Orthorhombic Pb5TiV4O15 from first principles

The starting structure is that of Pb5ZrTi4O15 (Cmm2), with Ti replaced by V, and Zr replaced by Ti.

Method
VASP relaxed the atoms and the lattice in PBE+U, with PBE PAW potentials (O, Ti_pv, V_pv, Pb_d), a 520 eV cutoff, Gaussian smearing of 0.05 eV, U = 3.25 eV on V d and 5×4×4 k-points along the computed cell's own vectors. r2SCAN was run once at that geometry, with no U, from the same starting spins. The spins are collinear and spin–orbit coupling is left out, so no moment has an orbital part. An atom's moment is the part within a sphere round it, so the atoms' moments needn't add up to the cell's. In a test, such moments on V to Ni lay typically 0.2 to 0.4 μB from measured ordered moments. In a test, a search of spin orders like the one below ended with antiparallel spins for three in four known antiferromagnets, and with parallel ones for seven in eight ferromagnets.

Computing times, on virtual CPUs of a shared Intel Xeon server
Method | k-points | Work | Runs | Total CPU time
PBE+U (VASP) | 5×4×4 | 1 cell of 25 atoms, relaxed | 6 | 6.7 h
r2SCAN (VASP) | 5×4×4 | 1 cell of 25 atoms, fixed geometry | 1 | 2.5 h
A total includes any relaxation, mostly from another method's geometry, and further runs for band edges, spin states, other properties or references, whose cells and meshes can differ.

The PBE+U formation energy is against the pure elements, each relaxed by the same method but with no U on V. It includes the fitted corrections of Wang et al. (2021) that the Materials Project uses: −0.687 eV for each O and −1.700 eV for each V. In a test on known compounds, such values lay typically 0.05 eV per atom from measured enthalpies, and over 0.18 in one case of ten. It doesn't show whether the crystal is stable against other compounds.

Structure
The crystal is orthorhombic (Cmm2). Its 25-atom cell in JSON:
{"lattice_angstrom": [[0.0, 0.0, -4.9066], [-5.4233, 0.0, 0.0], [-2.7117, 13.5571, 0.0]], "species": ["O", "O", "O", "O", "O", "O", "O", "O", "O", "O", "O", "O", "O", "O", "O", "Ti", "V", "V", "V", "V", "Pb", "Pb", "Pb", "Pb", "Pb"], "fractional": [[0.6378, 0.4001, 0.7001], [0.6378, 0.5999, 0.2999], [0.6365, 0.0, 0.5], [0.6329, 0.8018, 0.8995], [0.6329, 0.1982, 0.1005], [0.6365, 0.5, 0.5], [0.6329, 0.7014, 0.1005], [0.6378, 0.1003, 0.2999], [0.6378, 0.8997, 0.7001], [0.6329, 0.2986, 0.8995], [0.1685, 0.6995, 0.601], [0.1664, 0.8999, 0.2002], [0.1685, 0.3005, 0.399], [0.1664, 0.1001, 0.7998], [0.1631, 0.5, 0.0], [0.5169, 0.5, 0.0], [0.5116, 0.1003, 0.7995], [0.5116, 0.8997, 0.2005], [0.513, 0.3001, 0.3997], [0.513, 0.6999, 0.6003], [0.9423, 0.5996, 0.8008], [0.9444, 0.0, 0.0], [0.9423, 0.4004, 0.1992], [0.9388, 0.8, 0.4], [0.9388, 0.2, 0.6]]}

Spin moments in μB, in the same order of atoms:
PBE+U: 0.00 0.00 0.00 0.00 0.00 0.00 0.00 0.00 0.00 0.00 0.08 0.08 −0.08 −0.08 0.00 0.00 1.03 −1.03 1.04 −1.04 0.00 0.00 0.00 0.00 0.00
r2SCAN: 0.00 0.00 0.00 0.00 0.00 0.00 0.00 0.00 0.00 0.00 0.10 0.10 −0.10 −0.10 0.00 0.00 1.00 −1.00 1.00 −1.00 0.00 0.00 0.00 0.00 0.00

Results
Net spin moment of the 25-atom cell: PBE+U gives 0.00 μB, r2SCAN gives 0.00 μB
Formation energy: PBE+U gives −2.241 eV/atom
Volume: PBE+U gives 14.43 Å³ per atom

In PBE+U the state given has antiparallel spins that cancel, and a gap at the computed k-points. Its spins started with sizes of 3 μB on V. The crystal was first relaxed from a start with parallel spins, and two other patterns of signs were then tried at that geometry. The lower lay 11 meV per atom of V below the first state, so it was relaxed in its turn and is the one given. The first had parallel spins, with a net moment of 4.00 μB for this cell. An order that wasn't tried may lie lower. The relaxation kept the symmetry of the atoms and their starting spins. Any distortions of under 0.02 Å were then averaged out.